Relaxed structures: BaSF

In BaSF, every Ba atom was replaced by Ca or Sr. Each began in the structure of BaSF, and the atoms and the lattice relaxed within its symmetry.

CaSF (started in C2/m), relaxed in PBEsol (Quantum ESPRESSO) (doubtful: it relaxed to a cell whose proportions differ from the given one's by over 8%):
{"group": "I4/mmm", "cell": {"a": 3.791, "c": 14.412}, "sites": [["Ca", "4e", 0, 0, 0.344], ["F", "4d", 0, 0.5, 0.25], ["S", "4e", 0, 0, 0.0726]]}

CaSF (C2/m), relaxed in r2SCAN (our DFT code):
{"group": "C2/m", "cell": {"a": 5.403, "b": 5.403, "c": 7.748, "beta": 110.39}, "sites": [["Ca", "4i", 0.1567, 0, 0.8131], ["F", "4g", 0, 0.25, 0], ["S", "4i", 0.0723, 0.5, 0.6441]]}

CaSF (C2/m), relaxed in SOGGA (VASP):
{"group": "C2/m", "cell": {"a": 5.357, "b": 5.357, "c": 7.667, "beta": 110.34}, "sites": [["Ca", "4i", 0.1563, 0.5, 0.8111], ["F", "4g", 0, 0.2501, 0], ["S", "4i", 0.0734, 0, 0.6447]]}

CaSF (C2/m), relaxed in HSEsol+SOC (our DFT code):
{"group": "C2/m", "cell": {"a": 5.355, "b": 5.355, "c": 7.685, "beta": 110.34}, "sites": [["Ca", "4i", 0.157, 0.5, 0.8132], ["F", "4g", 0, 0.2501, 0], ["S", "4i", 0.0725, 0, 0.644]]}

SrSF (C2/m), relaxed in PBEsol (Quantum ESPRESSO):
{"group": "C2/m", "cell": {"a": 5.702, "b": 5.76, "c": 7.12, "beta": 103.46}, "sites": [["F", "4g", 0, 0.2407, 0], ["S", "4i", 0.1401, 0.5, 0.625], ["Sr", "4i", 0.2033, 0, 0.7953]]}

SrSF (C2/m), relaxed in r2SCAN (our DFT code):
{"group": "C2/m", "cell": {"a": 5.752, "b": 5.816, "c": 7.223, "beta": 103.76}, "sites": [["F", "4g", 0, 0.2409, 0], ["S", "4i", 0.1371, 0.5, 0.6253], ["Sr", "4i", 0.2017, 0, 0.7971]]}

SrSF (C2/m), relaxed in SOGGA (VASP):
{"group": "C2/m", "cell": {"a": 5.699, "b": 5.763, "c": 7.065, "beta": 103.3}, "sites": [["F", "4g", 0, 0.2405, 0], ["S", "4i", 0.1417, 0.5, 0.6233], ["Sr", "4i", 0.2041, 0, 0.7936]]}

SrSF (C2/m), relaxed in LDA (GPAW):
{"group": "C2/m", "cell": {"a": 5.628, "b": 5.701, "c": 6.985, "beta": 103.48}, "sites": [["F", "4g", 0, 0.2401, 0], ["S", "4i", 0.1437, 0.5, 0.6252], ["Sr", "4i", 0.2036, 0, 0.7947]]}

SrSF (C2/m), relaxed in HSEsol+SOC (our DFT code):
{"group": "C2/m", "cell": {"a": 5.687, "b": 5.742, "c": 7.155, "beta": 103.63}, "sites": [["F", "4g", 0, 0.2411, 0], ["S", "4i", 0.1374, 0.5, 0.625], ["Sr", "4i", 0.2019, 0, 0.7971]]}

CaSF (C2/m), held on the lattice of BaSF, relaxed in HSE06 (our DFT code):
{"group": "C2/m", "cell": {"a": 6.114, "b": 6.213, "c": 7.449, "beta": 103.33}, "sites": [["Ca", "4i", 0.2086, 0, 0.8324], ["F", "4g", 0, 0.2409, 0], ["S", "4i", 0.072, 0.5, 0.6431]]}

CaSF (C2/m), held on the lattice of BaSF, relaxed in PBEsol (Quantum ESPRESSO):
{"group": "C2/m", "cell": {"a": 6.043, "b": 6.16, "c": 7.346, "beta": 103.61}, "sites": [["Ca", "4i", 0.21, 0, 0.8309], ["F", "4g", 0, 0.2416, 0], ["S", "4i", 0.0819, 0.5, 0.6446]]}

CaSF (C2/m), held on the lattice of BaSF, relaxed in r2SCAN (our DFT code):
{"group": "C2/m", "cell": {"a": 6.11, "b": 6.229, "c": 7.406, "beta": 103.83}, "sites": [["Ca", "4i", 0.2096, 0, 0.8328], ["F", "4g", 0, 0.2409, 0], ["S", "4i", 0.0799, 0.5, 0.6443]]}

CaSF (C2/m), held on the lattice of BaSF, relaxed in SOGGA (VASP):
{"group": "C2/m", "cell": {"a": 5.998, "b": 6.126, "c": 7.274, "beta": 103.61}, "sites": [["Ca", "4i", 0.213, 0, 0.8264], ["F", "4g", 0, 0.2406, 0], ["S", "4i", 0.0963, 0.5, 0.6417]]}

CaSF (C2/m), held on the lattice of BaSF, relaxed in HSEsol+SOC (our DFT code):
{"group": "C2/m", "cell": {"a": 6.025, "b": 6.143, "c": 7.324, "beta": 103.57}, "sites": [["Ca", "4i", 0.2077, 0, 0.8315], ["F", "4g", 0, 0.2398, 0], ["S", "4i", 0.0812, 0.5, 0.6439]]}

CaSF (C2/m), held on the lattice of BaSF, relaxed in LDA (SIESTA):
{"group": "C2/m", "cell": {"a": 6.001, "b": 6.094, "c": 7.214, "beta": 104.17}, "sites": [["Ca", "4i", 0.2093, 0, 0.8304], ["F", "4g", 0, 0.2399, 0], ["S", "4i", 0.093, 0.5, 0.6475]]}
